Relaxed structures: La2Au4AgGe3

One point defect at a time was put into La2Au4AgGe3: Au vacancy (site 3 of 3); Ag-on-Au antisite (site 3 of 3). The perfect cell has 30 atoms. Its lattice was held, and the atoms relaxed.

A neutral Au vacancy (site 3 of 3) in La2Au4AgGe3 (P-4m2), 30-atom cell, relaxed in r2SCAN:
29
Lattice="4.4465 4.4465 0 8.8929 -4.4465 0 0 0 -10.7846" pbc="T T T"
Ge 6.631 -2.22 -10.746
Ge 2.262 2.22 -10.746
Ge 6.67 2.223 -10.748
Au 2.13 -0.008 -9.368
Au 6.763 0.007 -9.368
Au 11.116 0 -9.421
La 4.448 2.236 -8.049
La 8.891 2.21 -8.049
La 8.893 -2.223 -7.912
Ge 11.116 0 -6.86
Ge 2.213 0.007 -6.83
Ge 6.68 -0.007 -6.83
Au 8.879 -4.436 -5.361
Au 4.446 0 -5.42
Au 8.907 -0.011 -5.361
Au 6.67 2.223 -5.384
Au 6.707 -2.237 -5.336
Au 11.079 -2.21 -5.336
Ge 4.462 2.242 -3.876
Ge 8.878 2.204 -3.876
Ge 8.893 -2.223 -3.724
La 2.258 0.008 -2.77
La 6.635 -0.008 -2.77
La 11.116 0 -2.777
Au 8.876 1.963 -1.305
Au 4.463 2.483 -1.305
Ag 8.89 -3.706 -0.322
Ag 8.896 -0.741 -0.322
Ag 4.446 0 -0.09

A neutral Au vacancy (site 3 of 3) in La2Au4AgGe3 (P-4m2), 30-atom cell, relaxed in PBEsol:
29
Lattice="4.3923 4.3923 0 8.7846 -4.3923 0 0 0 -10.7442" pbc="T T T"
Ge 6.562 -2.186 -10.721
Ge 2.223 2.186 -10.721
Ge 6.588 2.196 -10.716
Au 10.981 0 -9.387
Au 2.092 -0.012 -9.326
Au 6.692 0.012 -9.326
La 4.39 2.199 -8.029
La 8.787 2.193 -8.029
La 8.785 -2.196 -7.907
Ge 2.182 0.01 -6.805
Ge 6.603 -0.01 -6.805
Ge 10.981 0 -6.839
Au 4.392 0 -5.389
Au 6.588 2.196 -5.367
Au 8.772 -4.367 -5.333
Au 6.632 -2.21 -5.312
Au 10.938 -2.183 -5.312
Au 8.797 -0.026 -5.333
Ge 4.405 2.219 -3.865
Ge 8.772 2.174 -3.865
Ge 8.785 -2.196 -3.667
La 10.981 0 -2.76
La 2.246 0.005 -2.74
La 6.538 -0.005 -2.74
Au 8.774 1.938 -1.311
Au 4.403 2.454 -1.311
Ag 8.78 -3.668 -0.336
Ag 8.789 -0.724 -0.336
Ag 4.392 0 -0.076

A neutral Ag-on-Au antisite (site 3 of 3) in La2Au4AgGe3 (P-4m2), 30-atom cell, relaxed in r2SCAN:
30
Lattice="4.4465 4.4465 0 8.8929 -4.4465 0 0 0 -10.7846" pbc="T T T"
Ag 8.909 -4.411 -10.778
Ge 6.646 -2.215 -10.776
Ag 8.877 -0.035 -10.778
Ge 2.247 2.215 -10.776
Ge 6.67 2.223 -10.782
Au 2.24 -0.008 -9.282
Au 6.653 0.008 -9.282
Au 11.116 0 -9.303
La 4.447 -2.224 -8.003
La 8.893 -2.223 -7.993
La 4.446 2.224 -8.003
Ge 2.226 0.001 -6.805
Ge 6.667 -0.001 -6.805
Ge 11.116 0 -6.824
Au 8.888 -4.444 -5.398
Au 6.673 -2.231 -5.394
Au 11.113 -2.216 -5.394
Au 4.446 0 -5.386
Au 8.898 -0.002 -5.398
Au 6.67 2.223 -5.393
Ge 8.893 -2.223 -3.964
Ge 4.447 2.23 -3.972
Ge 8.892 2.216 -3.972
La 2.239 -0.006 -2.8
La 6.654 0.006 -2.8
La 11.116 0 -2.797
Ag 8.893 -2.223 -1.473
Au 8.882 2.193 -1.489
Au 4.458 2.254 -1.489
Ag 4.446 0 -0.029

A neutral Ag-on-Au antisite (site 3 of 3) in La2Au4AgGe3 (P-4m2), 30-atom cell, relaxed in PBEsol:
30
Lattice="4.3923 4.3923 0 8.7846 -4.3923 0 0 0 -10.7442" pbc="T T T"
Ag 8.796 -4.35 -10.738
Ge 6.579 -2.191 -10.738
Ag 8.773 -0.042 -10.738
Ge 2.206 2.191 -10.738
Au 10.981 0 -9.254
Au 2.211 -0.007 -9.241
Au 6.574 0.007 -9.241
La 8.785 -2.196 -7.975
La 4.392 2.198 -7.989
La 8.785 2.195 -7.989
Ge 2.199 0 -6.782
Ge 6.585 0 -6.782
Ge 10.981 0 -6.794
Au 6.588 -2.201 -5.374
Au 10.981 -2.192 -5.374
Au 4.392 0 -5.366
Au 8.788 0 -5.377
Au 13.174 0 -5.377
Au 6.588 2.196 -5.372
Ge 8.785 -2.196 -3.954
Ge 4.394 2.202 -3.953
Ge 8.783 2.19 -3.953
La 2.212 -0.006 -2.771
La 6.573 0.006 -2.771
La 10.981 0 -2.775
Ag 8.785 -2.196 -1.493
Au 4.396 2.23 -1.487
Au 8.781 2.163 -1.487
Ag 4.392 0 -0.027
Ge 6.588 2.196 0.001
